Relaxed structures: SrCeO3

In SrCeO3, every Ce atom was replaced by Ti, Sn or Pb. Each began in the structure of SrCeO3, and the atoms and the lattice relaxed within its symmetry.

SrTiO3 (P3m1), unstable to distortion according to a learned potential, relaxed in PBE (GPAW):
{"group": "P3m1", "cell": {"a": 3.523, "c": 5.964}, "sites": [["O", "1a", 0, 0, 0.297], ["O", "1b", "1/3", "2/3", 0.0473], ["O", "1c", "2/3", "1/3", 0.5781], ["Sr", "1a", 0, 0, 0.8002], ["Ti", "1c", "2/3", "1/3", 0.2774]]}

SrSnO3 (P3m1), unstable to distortion according to a learned potential, relaxed in PBE (GPAW):
{"group": "P3m1", "cell": {"a": 3.668, "c": 6.111}, "sites": [["O", "1a", 0, 0, 0.3098], ["O", "1b", "1/3", "2/3", 0.049], ["O", "1c", "2/3", "1/3", 0.5979], ["Sn", "1c", "2/3", "1/3", 0.2665], ["Sr", "1a", 0, 0, 0.7768]]}

SrSnO3 (P3m1), held on the lattice of SrCeO3, relaxed in PBE (GPAW):
{"group": "P3m1", "cell": {"a": 3.864, "c": 6.088}, "sites": [["O", "1a", 0, 0, 0.3034], ["O", "1b", "1/3", "2/3", 0.0486], ["O", "1c", "2/3", "1/3", 0.602], ["Sn", "1c", "2/3", "1/3", 0.27], ["Sr", "1a", 0, 0, 0.776]]}
